Relaxed structures: Hf2Zr2NbN5

In Hf2Zr2NbN5, one N atom in 20 (next to 3 Hf and 3 Nb) was replaced by O or P. All runs used one cell of 40 atoms, in which the atoms and the lattice relaxed.

O substituting for N (next to 3 Hf and 3 Nb) in Hf2Zr2NbN5 (R3m), 1 in 20, relaxed in PBE:
{"group": "R3m", "cell": {"a": 6.429, "c": 39.377}, "sites": [["Hf", "3a", 0, 0, 0.0011], ["Hf", "3a", 0, 0, 0.6002], ["Hf", "9b", 0.0086, 0.5043, 0.0004], ["Hf", "9b", 0.1668, 0.3336, 0.934], ["N", "3a", 0, 0, 0.1017], ["N", "3a", 0, 0, 0.301], ["N", "3a", 0, 0, 0.4993], ["N", "3a", 0, 0, 0.9012], ["N", "9b", 0.0007, 0.5003, 0.6996], ["N", "9b", 0.0011, 0.5006, 0.9015], ["N", "9b", 0.0026, 0.5013, 0.3013], ["N", "9b", 0.167, 0.334, 0.8323], ["N", "9b", 0.1712, 0.3424, 0.4302], ["Nb", "3a", 0, 0, 0.4002], ["Nb", "9b", 0.1831, 0.3662, 0.7342], ["O", "3a", 0, 0, 0.7003], ["Zr", "3a", 0, 0, 0.1998], ["Zr", "3a", 0, 0, 0.7984], ["Zr", "9b", 0.0015, 0.5008, 0.1999], ["Zr", "9b", 0.1702, 0.3404, 0.1322]]}

P substituting for N (next to 3 Hf and 3 Nb) in Hf2Zr2NbN5 (R3m), 1 in 20, relaxed in PBE:
{"group": "R3m", "cell": {"a": 6.475, "c": 39.725}, "sites": [["Hf", "3a", 0, 0, 0.4003], ["Hf", "3a", 0, 0, 0.9997], ["Hf", "9b", 0.1668, 0.3335, 0.7338], ["Hf", "9b", 0.1729, 0.3458, 0.3345], ["N", "3a", 0, 0, 0.0992], ["N", "3a", 0, 0, 0.5007], ["N", "3a", 0, 0, 0.7012], ["N", "3a", 0, 0, 0.8949], ["N", "9b", 0.0017, 0.5008, 0.7002], ["N", "9b", 0.167, 0.3339, 0.4322], ["N", "9b", 0.1673, 0.3347, 0.2346], ["N", "9b", 0.1677, 0.3353, 0.8339], ["N", "9b", 0.1682, 0.3365, 0.6343], ["Nb", "3a", 0, 0, 0.5995], ["Nb", "9b", 0.0468, 0.5234, 0.5988], ["P", "3a", 0, 0, 0.2952], ["Zr", "3a", 0, 0, 0.202], ["Zr", "3a", 0, 0, 0.8003], ["Zr", "9b", 0.005, 0.5025, 0.1999], ["Zr", "9b", 0.1677, 0.3355, 0.1335]]}
